Relaxed structures: Si8C7Ge

A uniaxial stress strained Si8C7Ge along [010]. Positive strain is tensile. Indices refer to the conventional cell of the ordered crystal (Pm). The atoms and the rest of the lattice relaxed, so that the only stress is the imposed one.

Si8C7Ge (Pm), -1.5% uniaxial strain along [010], relaxed in PBEsol (VASP):
{"group": "Pm", "cell": {"a": 5.552, "b": 3.087, "c": 10.518, "beta": 90.16}, "sites": [["C", "1a", 0.3294, 0, 0.7505], ["C", "1a", 0.6722, 0, 0.2505], ["C", "1a", 0.9919, 0, 0.5162], ["C", "1a", 0.9963, 0, 0.984], ["C", "1b", 0.505, 0.5, 0.5075], ["C", "1b", 0.508, 0.5, 0.9939], ["C", "1b", 0.8261, 0.5, 0.75], ["Ge", "1b", 0.1783, 0.5, 0.2568], ["Si", "1a", 0.3335, 0, 0.9347], ["Si", "1a", 0.6699, 0, 0.441], ["Si", "1a", 0.9576, 0, 0.1603], ["Si", "1a", 0.9936, 0, 0.6949], ["Si", "1b", 0.1658, 0.5, 0.4696], ["Si", "1b", 0.5007, 0.5, 0.6904], ["Si", "1b", 0.5416, 0.5, 0.1762], ["Si", "1b", 0.8301, 0.5, 0.9276]]}

Si8C7Ge (Pm), -0.75% uniaxial strain along [010], relaxed in PBEsol (VASP):
{"group": "Pm", "cell": {"a": 5.543, "b": 3.111, "c": 10.507, "beta": 90.15}, "sites": [["C", "1a", 0.3307, 0, 0.7505], ["C", "1a", 0.6708, 0, 0.2501], ["C", "1a", 0.992, 0, 0.5161], ["C", "1a", 0.9959, 0, 0.984], ["C", "1b", 0.5051, 0.5, 0.5073], ["C", "1b", 0.508, 0.5, 0.994], ["C", "1b", 0.8275, 0.5, 0.7499], ["Ge", "1b", 0.1762, 0.5, 0.2565], ["Si", "1a", 0.3342, 0, 0.9349], ["Si", "1a", 0.6695, 0, 0.4408], ["Si", "1a", 0.9581, 0, 0.1608], ["Si", "1a", 0.9942, 0, 0.6949], ["Si", "1b", 0.1651, 0.5, 0.4695], ["Si", "1b", 0.5013, 0.5, 0.6903], ["Si", "1b", 0.5407, 0.5, 0.1767], ["Si", "1b", 0.8307, 0.5, 0.9277]]}

Si8C7Ge (Pm), +0.75% uniaxial strain along [010], relaxed in PBEsol (VASP):
{"group": "Pm", "cell": {"a": 5.523, "b": 3.158, "c": 10.49, "beta": 90.11}, "sites": [["C", "1a", 0.3332, 0, 0.7504], ["C", "1a", 0.6682, 0, 0.2496], ["C", "1a", 0.9924, 0, 0.516], ["C", "1a", 0.9952, 0, 0.984], ["C", "1b", 0.5053, 0.5, 0.507], ["C", "1b", 0.5077, 0.5, 0.994], ["C", "1b", 0.8302, 0.5, 0.7497], ["Ge", "1b", 0.1728, 0.5, 0.2561], ["Si", "1a", 0.3353, 0, 0.9352], ["Si", "1a", 0.6686, 0, 0.4407], ["Si", "1a", 0.9581, 0, 0.1612], ["Si", "1a", 0.9954, 0, 0.6951], ["Si", "1b", 0.1638, 0.5, 0.4696], ["Si", "1b", 0.5026, 0.5, 0.6904], ["Si", "1b", 0.5394, 0.5, 0.1771], ["Si", "1b", 0.8319, 0.5, 0.9278]]}

Si8C7Ge (Pm), +1.5% uniaxial strain along [010], relaxed in PBEsol (VASP):
{"group": "Pm", "cell": {"a": 5.512, "b": 3.181, "c": 10.482, "beta": 90.09}, "sites": [["C", "1a", 0.3344, 0, 0.7503], ["C", "1a", 0.6667, 0, 0.2494], ["C", "1a", 0.9926, 0, 0.5159], ["C", "1a", 0.9949, 0, 0.984], ["C", "1b", 0.5055, 0.5, 0.5068], ["C", "1b", 0.5075, 0.5, 0.994], ["C", "1b", 0.8316, 0.5, 0.7496], ["Ge", "1b", 0.1709, 0.5, 0.256], ["Si", "1a", 0.3359, 0, 0.9353], ["Si", "1a", 0.6682, 0, 0.4407], ["Si", "1a", 0.9579, 0, 0.1614], ["Si", "1a", 0.996, 0, 0.6952], ["Si", "1b", 0.1632, 0.5, 0.4697], ["Si", "1b", 0.5033, 0.5, 0.6904], ["Si", "1b", 0.5388, 0.5, 0.1773], ["Si", "1b", 0.8325, 0.5, 0.9279]]}

Si8C7Ge (Pm), +1.5% uniaxial strain along [010], other dimensions held, relaxed in PBEsol (VASP):
{"group": "Pm", "cell": {"a": 5.533, "b": 3.181, "c": 10.499, "beta": 90.13}, "sites": [["C", "1a", 0.3339, 0, 0.7504], ["C", "1a", 0.6674, 0, 0.2492], ["C", "1a", 0.9926, 0, 0.5159], ["C", "1a", 0.9949, 0, 0.9841], ["C", "1b", 0.5054, 0.5, 0.5069], ["C", "1b", 0.5076, 0.5, 0.994], ["C", "1b", 0.8311, 0.5, 0.7496], ["Ge", "1b", 0.1718, 0.5, 0.2559], ["Si", "1a", 0.3356, 0, 0.9353], ["Si", "1a", 0.6684, 0, 0.4408], ["Si", "1a", 0.9581, 0, 0.1615], ["Si", "1a", 0.9957, 0, 0.6952], ["Si", "1b", 0.1634, 0.5, 0.4696], ["Si", "1b", 0.503, 0.5, 0.6905], ["Si", "1b", 0.539, 0.5, 0.1773], ["Si", "1b", 0.8322, 0.5, 0.9279]]}
